Computed properties of TiVIr6 (P-6m2)

TiVIr6 was built from TiCrIr6 (P-6m2) by replacing Cr by V.

How was it computed?
Our DFT code relaxed the cell in r2SCAN, with our DFT code's soft PAW datasets, plane waves to 500 eV, Gaussian smearing of 0.1 eV. That geometry also served for rev-vdW-DF2 (VASP). A copy was also relaxed with PBEsol (our DFT code) and the machine-learned potential SevenNet-0.

Computing times, on virtual CPUs of a shared AMD EPYC server
Method | k-points | One run
r2SCAN (our DFT code) | 8×8×9 | 76 s on 1 CPU
PBEsol (our DFT code) | 8×8×9 | 44 s on 1 CPU
rev-vdW-DF2 (VASP) | 8×8×9 | not given
TPSS (VASP) | 8×8×9 | not given
OFR2 (VASP) | 8×8×9 | not given
SevenNet-0 | n/a | under 1 s on 1 CPU
One run is the wall time to compute the 8-atom cell from scratch, at fixed geometry with those k-points, plus any analysis of its bands, orbitals and charges, which differs between methods.

The density of states is a broadened average over interpolated bands, and can be 20% or more from the value at the Fermi level itself.

Where are the atoms?
The crystal is hexagonal (P-6m2). Its primitive cell in POSCAR format:
TiVIr6
1.0
5.4457 0 0
-2.7228 4.7161 0
0 0 4.3735
Ti V Ir
1 1 6
Direct
0 0 0
0.3333 0.6667 0.5
0.499 0.501 0
0.002 0.501 0
0.499 0.998 0
0.8316 0.1684 0.5
0.3369 0.1684 0.5
0.8316 0.6631 0.5

What is known of its stability?
At 0 K, PBEsol finds no imaginary vibration at the zone centre.

What does the calculation predict?
Formation energy (eV/atom): r2SCAN gives −0.639, PBEsol gives −0.593, SevenNet-0 gives −0.602
Volume per atom (Å³): r2SCAN gives 14.04, PBEsol gives 13.86, SevenNet-0 gives 14.37
Bulk modulus (GPa): r2SCAN gives 331, PBEsol gives 338, SevenNet-0 gives 288
Density of states at E_F (states/eV per atom): r2SCAN gives 0.53, PBEsol gives 0.61, rev-vdW-DF2 gives 0.60
Shear modulus (GPa): r2SCAN gives 187, PBEsol gives 195, SevenNet-0 gives 69
Debye temperature from elasticity (K): r2SCAN gives 437, PBEsol gives 444, SevenNet-0 gives 270
Highest phonon at Γ (cm⁻¹): PBEsol gives 263, SevenNet-0 gives 210

It has no band gap in r2SCAN.